Relaxed structures: Ti2FePd9

In Ti2FePd9, one Ti atom in 8 was replaced by Nb or Hf. All runs used one cell of 48 atoms, in which the atoms and the lattice relaxed.

Ti2FePd9 (P4/mmm), spin-polarized, relaxed in r2SCAN:
{"group": "P4/mmm", "cell": {"a": 3.884, "c": 11.659}, "sites": [["Fe", "1a", 0, 0, 0], ["Pd", "1c", 0.5, 0.5, 0], ["Pd", "2e", 0, 0.5, 0.5], ["Pd", "2h", 0.5, 0.5, 0.334], ["Pd", "4i", 0, 0.5, 0.1674], ["Ti", "2g", 0, 0, 0.3293]]}

Nb substituting for Ti in Ti2FePd9 (P4/mmm), 1 in 8, spin-polarized, relaxed in r2SCAN:
{"group": "I4mm", "cell": {"a": 7.773, "c": 23.357}, "sites": [["Fe", "2a", 0, 0, 0.5], ["Fe", "2a", 0, 0, 0.9996], ["Fe", "4b", 0, 0.5, 0.4993], ["Nb", "2a", 0, 0, 0.1649], ["Pd", "8c", 0.2497, 0.2497, 0.4999], ["Pd", "8c", 0.2497, 0.2497, 0.667], ["Pd", "8c", 0.2499, 0.2499, 0.833], ["Pd", "8d", 0, 0.2498, 0.9163], ["Pd", "8d", 0, 0.2499, 0.4161], ["Pd", "8d", 0, 0.2499, 0.5838], ["Pd", "8d", 0, 0.25, 0.75], ["Pd", "8d", 0, 0.2504, 0.2501], ["Pd", "8d", 0, 0.2505, 0.0835], ["Ti", "2a", 0, 0, 0.3358], ["Ti", "2a", 0, 0, 0.6645], ["Ti", "2a", 0, 0, 0.8354], ["Ti", "4b", 0, 0.5, 0.1645], ["Ti", "4b", 0, 0.5, 0.3364]]}

Nb substituting for Ti in Ti2FePd9 (P4/mmm), 1 in 8, spin-polarized, relaxed in PBEsol:
{"group": "I4mm", "cell": {"a": 7.721, "c": 23.156}, "sites": [["Fe", "2a", 0, 0, 0.5], ["Fe", "2a", 0, 0, 0.9996], ["Fe", "4b", 0, 0.5, 0.4993], ["Nb", "2a", 0, 0, 0.1648], ["Pd", "8c", 0.2496, 0.2496, 0.6668], ["Pd", "8c", 0.2497, 0.2497, 0.4999], ["Pd", "8c", 0.2499, 0.2499, 0.8332], ["Pd", "8d", 0, 0.2499, 0.9167], ["Pd", "8d", 0, 0.2499, 0.5833], ["Pd", "8d", 0, 0.2499, 0.4166], ["Pd", "8d", 0, 0.25, 0.7501], ["Pd", "8d", 0, 0.2504, 0.2501], ["Pd", "8d", 0, 0.2505, 0.0831], ["Ti", "2a", 0, 0, 0.3358], ["Ti", "2a", 0, 0, 0.6645], ["Ti", "2a", 0, 0, 0.8354], ["Ti", "4b", 0, 0.5, 0.1645], ["Ti", "4b", 0, 0.5, 0.3363]]}

Hf substituting for Ti in Ti2FePd9 (P4/mmm), 1 in 8, spin-polarized, relaxed in r2SCAN:
{"group": "I4mm", "cell": {"a": 7.784, "c": 23.359}, "sites": [["Fe", "2a", 0, 0, 0], ["Fe", "2a", 0, 0, 0.4999], ["Fe", "4b", 0, 0.5, 0.4993], ["Hf", "2a", 0, 0, 0.1655], ["Pd", "8c", 0.2474, 0.2474, 0.667], ["Pd", "8c", 0.2491, 0.2491, 0.4997], ["Pd", "8c", 0.2495, 0.2495, 0.8334], ["Pd", "8d", 0, 0.2494, 0.5834], ["Pd", "8d", 0, 0.2494, 0.7504], ["Pd", "8d", 0, 0.2498, 0.4161], ["Pd", "8d", 0, 0.2499, 0.9165], ["Pd", "8d", 0, 0.2527, 0.2509], ["Pd", "8d", 0, 0.253, 0.0825], ["Ti", "2a", 0, 0, 0.3354], ["Ti", "2a", 0, 0, 0.6646], ["Ti", "2a", 0, 0, 0.8355], ["Ti", "4b", 0, 0.5, 0.1644], ["Ti", "4b", 0, 0.5, 0.336]]}

Hf substituting for Ti in Ti2FePd9 (P4/mmm), 1 in 8, spin-polarized, relaxed in PBEsol:
{"group": "I4mm", "cell": {"a": 7.731, "c": 23.167}, "sites": [["Fe", "2a", 0, 0, 0], ["Fe", "2a", 0, 0, 0.4998], ["Fe", "4b", 0, 0.5, 0.4993], ["Hf", "2a", 0, 0, 0.1654], ["Pd", "8c", 0.2473, 0.2473, 0.6668], ["Pd", "8c", 0.2492, 0.2492, 0.4996], ["Pd", "8c", 0.2495, 0.2495, 0.8336], ["Pd", "8d", 0, 0.2494, 0.583], ["Pd", "8d", 0, 0.2494, 0.7505], ["Pd", "8d", 0, 0.2498, 0.4165], ["Pd", "8d", 0, 0.2499, 0.9169], ["Pd", "8d", 0, 0.2527, 0.251], ["Pd", "8d", 0, 0.2531, 0.0821], ["Ti", "2a", 0, 0, 0.3354], ["Ti", "2a", 0, 0, 0.6646], ["Ti", "2a", 0, 0, 0.8355], ["Ti", "4b", 0, 0.5, 0.1644], ["Ti", "4b", 0, 0.5, 0.336]]}
